Relaxed structures: RuGeS

The amount of Mn in RuGeS was varied, by putting it in place of one Ru atom in cells of 24 and 12 atoms. In each cell the atoms and the lattice relaxed.

Mn substituting for Ru in RuGeS (Pmn21), 12.5% Mn, spin-polarized, relaxed in r2SCAN (VASP):
24
Lattice="-5.9963 5.2917 0.0048 5.9963 5.2917 0.0048 0 -5.2972 -6.0748" pbc="T T T"
Mn 0 -1.552 -6.048
Ru -3.082 -1.447 -6.047
Ru 3.082 -1.447 -6.047
Ru 0 3.824 -6.03
S -1.519 -3.022 -5.287
S 1.519 -3.022 -5.287
S -1.482 2.217 -5.293
S 1.482 2.217 -5.293
Ge -3.021 -0.418 -3.867
Ge 3.021 -0.418 -3.867
Ge 0 4.905 -3.879
Ge 0 -0.414 -3.802
Ru -4.505 1.458 -2.988
Ru -1.499 1.457 -2.992
Ru 1.499 1.457 -2.992
Ru 4.505 1.458 -2.988
S 0 3.058 -2.322
S -3.012 3.05 -2.243
S 3.012 3.05 -2.243
S 0 8.335 -2.237
Ge -4.505 5.71 -0.812
Ge -1.478 5.691 -0.782
Ge 1.478 5.691 -0.782
Ge 4.505 5.71 -0.812

Mn substituting for Ru in RuGeS (Pmn21), 12.5% Mn, spin-polarized, relaxed in PBE (Quantum ESPRESSO) (doubtful):
24
Lattice="-5.9383 5.3455 0.0015 5.9383 5.3455 0.0015 0 -5.3472 -6.0686" pbc="T T T"
Mn 0 -1.546 -6.051
Ru -2.97 -1.48 -6.04
Ru 2.97 -1.48 -6.04
Ru 0 3.86 -6.03
S -1.45 -3.049 -5.276
S 1.45 -3.049 -5.276
S -1.487 2.251 -5.279
S 1.487 2.251 -5.279
Ge -2.969 -0.412 -3.858
Ge 0 -0.416 -3.892
Ge 2.969 -0.412 -3.858
Ge 0 4.931 -3.847
Ru -4.459 1.486 -2.997
Ru -1.49 1.482 -3.003
Ru 1.49 1.482 -3.003
Ru 4.459 1.486 -2.997
S -2.971 3.087 -2.239
S 0 3.093 -2.21
S 2.971 3.087 -2.239
S 0 8.443 -2.245
Ge -1.456 5.735 -0.811
Ge 1.456 5.735 -0.811
Ge -4.454 5.76 -0.823
Ge 4.454 5.76 -0.823

Mn substituting for Ru in RuGeS (Pmn21), 25% Mn, spin-polarized, relaxed in r2SCAN (VASP):
12
Lattice="6.0358 0 0 -3.0179 5.282 0.0104 -3.0179 0.0117 6.0789" pbc="T T T"
Mn 0 3.725 0.036
Ru 3.018 3.86 0.014
S -1.526 2.246 0.785
S 1.526 2.246 0.785
Ge -3.018 4.907 2.177
Ge 0 4.887 2.278
Ru -1.497 1.468 3.095
Ru 1.497 1.468 3.095
S -3.018 3.055 3.761
S 0 3.06 3.85
Ge -1.491 0.415 5.29
Ge 1.491 0.415 5.29

Mn substituting for Ru in RuGeS (Pmn21), 25% Mn, spin-polarized, relaxed in PBE (Quantum ESPRESSO) (doubtful):
12
Lattice="5.9152 0 0 -2.9576 5.3352 0.0077 -2.9576 0.0087 6.0567" pbc="T T T"
Mn 0 3.797 0.031
Ru 2.958 3.87 0.033
S -1.453 2.286 0.786
S 1.453 2.286 0.786
Ge -2.958 4.93 2.222
Ge 0 4.928 2.181
Ru -1.475 1.487 3.064
Ru 1.475 1.487 3.064
S 0 3.101 3.817
S -2.958 3.09 3.857
Ge -1.447 0.395 5.244
Ge 1.447 0.395 5.244
